Computed properties of Ca4Pd4AsP3 (Fmm2)

This crystal was derived from BaPdAs (P-6m2) by replacing Ba by Ca, then replacing 75% of the As by P in an ordered pattern.

How was it computed?
r2SCAN: meta-GGA DFT (VASP), gave the structure
PBEsol: plane-wave DFT (VASP), relaxed for itself
PET-OMat-S: machine-learned potential, relaxed for itself

Computing times, on virtual CPUs of a shared Intel Xeon server
Method | k-points | One run
r2SCAN (VASP) | 6×6×6 | not given
PBEsol (VASP) | 6×6×6 | not given
PET-OMat-S | n/a | under 1 s on 1 CPU
PBEsol+DMFT (w2dynamics) | 6×6×6 | 16 min on 16 CPUs
One run is the wall time to compute the 12-atom cell from scratch, at fixed geometry with those k-points, plus any analysis of its bands, orbitals and charges, which differs between methods. DMFT's k-points and times are for primitive cells, which can have fewer atoms, and one run covers its bands and all the iterations of its loop.

The formation energy's elemental references include orthorhombic P. The density of states is a broadened average over interpolated bands, and can be 20% or more from the value at the Fermi level itself.

Where are the atoms?
data_Ca4Pd4AsP3
_symmetry_space_group_name_H-M 'Fmm2'
_symmetry_Int_Tables_number 42
_cell_length_a 8.22
_cell_length_b 8.29
_cell_length_c 14.265
_cell_angle_alpha 90
_cell_angle_beta 90
_cell_angle_gamma 90
loop_
_atom_site_label
_atom_site_fract_x
_atom_site_fract_y
_atom_site_fract_z
P1 0.2478 0 0.3339
P2 0 0 0.5815
As1 0 0 0.0834
Pd1 0.2591 0 0.1696
Pd2 0 0 0.4167
Pd3 0 0 0.9111
Ca1 0 0.2493 0.251
Ca2 0.25 0.25 0.4992

What is known of its stability?
At 0 K, PET-OMat-S finds no imaginary vibration in a supercell of 48 atoms.

What does the calculation predict?
Method | Formation energy (eV/atom) | Volume per atom (Å³) | Bulk modulus (GPa) | Density of states within 0.4 eV of E_F (states/eV per atom)
r2SCAN | −1.108 | 20.25 | n/a | 0.42
PBEsol | −1.025 | 19.74 | n/a | 0.44
PET-OMat-S | −0.993 | 20.84 | 72 | n/a

It has no band gap in r2SCAN, and the states at the Fermi level are mainly Pd d and P p. Dynamical mean-field theory (PBEsol+DMFT in w2dynamics; U = 5.1 eV and J = 0.7 eV on Pd d; a static U of 2 eV on As p and 2 eV on P p) describes the paramagnet at 600 K. Such results depend on U and J, and some true Mott insulators stay metals. The paramagnet is a Fermi liquid. It has a mass enhancement of 1.0 and no large unscreened d moment.